Crystal record: Mn6InGaN2 (P4/mmm)

The starting structure is that of Mn3GaN (Pm-3m), with half of the Ga replaced by In in one ordered arrangement.

How was it computed?
We optimised the atoms and lattice with plane-wave PBEsol in VASP, keeping the symmetry. For comparison we relaxed it with the machine-learned potential MACE-MPA-0.

Computing times, on virtual CPUs of a shared server
Method | k-points | One run
PBEsol (VASP) | 8×8×4 | 4.7 min on 8 CPUs
MACE-MPA-0 | n/a | under 1 s on 1 CPU
One run is the wall time to compute the 10-atom cell from scratch, at fixed geometry with those k-points, plus any analysis of its bands, orbitals and charges, which differs between methods.

The formation energy's elemental references include antiferromagnetic fcc Mn. The spins were started parallel, and another order may lie lower.

What does the calculation predict?
Formation energy (eV/atom): PBEsol gives −0.346, MACE-MPA-0 gives −0.291
Spin moment per atom (μB): PBEsol gives 0.70
Volume per atom (Å³): PBEsol gives 10.83, MACE-MPA-0 gives 11.75
Bulk modulus (GPa): MACE-MPA-0 gives 127

It has no band gap in PBEsol, and the states at the Fermi level are mainly Mn d.

What is known of its stability?
At 0 K, MACE-MPA-0 finds no imaginary vibration in a supercell of 40 atoms.

Where are the atoms?
The crystal is tetragonal (P4/mmm). Its primitive cell in JSON:
{"lattice_angstrom": [[-3.7714, 0.0, 0.0], [0.0, -3.7714, 0.0], [0.0, 0.0, 7.615]], "species": ["N", "N", "Mn", "Mn", "Mn", "Mn", "Mn", "Mn", "Ga", "In"], "fractional": [[0.5, 0.5, 0.2482], [0.5, 0.5, 0.7518], [0.5, 0.0, 0.2335], [0.0, 0.5, 0.2335], [0.5, 0.5, 0.0], [0.5, 0.0, 0.7665], [0.0, 0.5, 0.7665], [0.5, 0.5, 0.5], [0.0, 0.0, 0.0], [0.0, 0.0, 0.5]]}